Relaxed structures: AgCuZnSnSe4

In AgCuZnSnSe4, every Sn atom was replaced by Si, Ti or Pb. Each began in the structure of AgCuZnSnSe4, and the atoms and the lattice relaxed within its symmetry.

AgCuZnSnSe4 (I-4), relaxed in HSE12 (our DFT code):
{"group": "I-4", "cell": {"a": 5.862, "c": 11.61}, "sites": [["Ag", "2a", 0, 0, 0], ["Cu", "2d", 0, 0.5, 0.75], ["Se", "8g", 0.2316, 0.2434, 0.6281], ["Sn", "2c", 0, 0.5, 0.25], ["Zn", "2b", 0, 0, 0.5]]}

AgCuZnSnSe4 (I-4), relaxed in LDA (CP2K):
{"group": "I-4", "cell": {"a": 5.737, "c": 11.425}, "sites": [["Ag", "2a", 0, 0, 0], ["Cu", "2d", 0, 0.5, 0.75], ["Se", "8g", 0.226, 0.2532, 0.6265], ["Sn", "2c", 0, 0.5, 0.25], ["Zn", "2b", 0, 0, 0.5]]}

AgCuZnSiSe4 (I-4), relaxed in HSE12 (our DFT code):
{"group": "I-4", "cell": {"a": 5.724, "c": 11.205}, "sites": [["Ag", "2a", 0, 0, 0], ["Cu", "2d", 0, 0.5, 0.75], ["Se", "8g", 0.2231, 0.7467, 0.3636], ["Si", "2c", 0, 0.5, 0.25], ["Zn", "2b", 0, 0, 0.5]]}

AgCuZnTiSe4 (I-4), relaxed in PBEsol (our DFT code):
{"group": "I-4", "cell": {"a": 5.705, "c": 11.185}, "sites": [["Ag", "2a", 0, 0, 0], ["Cu", "2d", 0, 0.5, 0.75], ["Se", "8g", 0.2372, 0.239, 0.6335], ["Ti", "2c", 0, 0.5, 0.25], ["Zn", "2b", 0, 0, 0.5]]}

AgCuZnTiSe4 (I-4), relaxed in HSE06 (our DFT code):
{"group": "I-4", "cell": {"a": 5.802, "c": 11.327}, "sites": [["Ag", "2a", 0, 0, 0], ["Cu", "2d", 0, 0.5, 0.75], ["Se", "8g", 0.2316, 0.7589, 0.3658], ["Ti", "2c", 0, 0.5, 0.25], ["Zn", "2b", 0, 0, 0.5]]}

AgCuZnTiSe4 (I-4), relaxed in HSE12 (our DFT code):
{"group": "I-4", "cell": {"a": 5.803, "c": 11.309}, "sites": [["Ag", "2a", 0, 0, 0], ["Cu", "2d", 0, 0.5, 0.75], ["Se", "8g", 0.2305, 0.7584, 0.3658], ["Ti", "2c", 0, 0.5, 0.25], ["Zn", "2b", 0, 0, 0.5]]}

AgCuZnPbSe4 (I-4), relaxed in HSE06 (our DFT code):
{"group": "I-4", "cell": {"a": 5.909, "c": 11.761}, "sites": [["Ag", "2a", 0, 0, 0], ["Cu", "2d", 0, 0.5, 0.75], ["Pb", "2c", 0, 0.5, 0.25], ["Se", "8g", 0.2219, 0.254, 0.6245], ["Zn", "2b", 0, 0, 0.5]]}

AgCuZnPbSe4 (I-4), relaxed in HSE12 (our DFT code):
{"group": "I-4", "cell": {"a": 5.903, "c": 11.733}, "sites": [["Ag", "2a", 0, 0, 0], ["Cu", "2d", 0, 0.5, 0.75], ["Pb", "2c", 0, 0.5, 0.25], ["Se", "8g", 0.2232, 0.252, 0.6248], ["Zn", "2b", 0, 0, 0.5]]}

AgCuZnPbSe4 (I-4), relaxed in LDA (CP2K):
{"group": "I-4", "cell": {"a": 5.793, "c": 11.476}, "sites": [["Ag", "2a", 0, 0, 0], ["Cu", "2d", 0, 0.5, 0.75], ["Pb", "2c", 0, 0.5, 0.25], ["Se", "8g", 0.2172, 0.2625, 0.6228], ["Zn", "2b", 0, 0, 0.5]]}
